Computed properties of K2Li4AsSb (Pmm2)

The starting structure is a calculated one from the Open Quantum Materials Database.

The geometry is from HSE06 (our DFT code, 420 eV cutoff) under symmetry constraints. Values from r2SCAN (our DFT code), r2SCAN+SOC (our DFT code) and the machine-learned potential PET-MAD-S 1.6 follow a separate relaxation.

Computing times, on virtual CPUs of a shared Intel Xeon server
Method | k-points | One run
HSE06 (our DFT code) | 6×4×4 | 3.2 min on 2 CPUs
r2SCAN (our DFT code) | 6×4×4 | 2 min on 1 CPU
r2SCAN+SOC (our DFT code) | 6×4×4 | 3.8 min on 1 CPU
HISS (our DFT code) | 4×3×3 | 2.1 min on 1 CPU
PET-MAD-S 1.6 | n/a | under 1 s on 1 CPU
One run is the wall time to compute the 8-atom cell from scratch, at fixed geometry with those k-points, plus any analysis of its bands, orbitals and charges, which differs between methods. Semilocal runs correct the energies, forces and stresses of HISS (our DFT code) for a coarse k-mesh, and a single run's time leaves them out.

The crystal is orthorhombic (Pmm2). Its primitive cell in POSCAR format:
K2Li4AsSb
1.0
4.5926 0 0
0 6.8801 0
0 0 6.4361
Li K As Sb
4 2 1 1
Direct
0 0.1857 0.4956
0 0.8143 0.4956
0.5 0.2925 0.688
0.5 0.7075 0.688
0 0 0.0041
0.5 0.5 0.2088
0.5 0 0.4349
0 0.5 0.7688

At 0 K, HSE06 finds no imaginary vibration at the zone centre.

Property | Method and value
Band gap (eV) | HSE06 gives 1.29, r2SCAN gives 1.17, r2SCAN+SOC gives 1.14
Formation energy (eV/atom) | HSE06 gives −0.660, r2SCAN gives −0.702, r2SCAN+SOC gives −0.702, PET-MAD-S 1.6 gives −0.700
Volume per atom (Å³) | HSE06 gives 25.42, r2SCAN gives 25.45, r2SCAN+SOC gives 25.45, PET-MAD-S 1.6 gives 25.09
Bulk modulus (GPa) | PET-MAD-S 1.6 gives 21
Harmonic-mean electron mass (m_e) | r2SCAN gives 0.274, r2SCAN+SOC gives 0.274
Harmonic-mean hole mass (m_e) | r2SCAN gives 0.41, r2SCAN+SOC gives 0.41
Shear modulus (GPa) | PET-MAD-S 1.6 gives 15

In HSE06 the gap is direct. All-electron LDA in the program FLEUR disagrees on the band gap, giving 0.59 eV. PBEsol in our DFT code disagrees on the band gap, giving 0.71 eV. mBEEF in the program VASP has no result, as its relaxation didn't settle in 14 steps.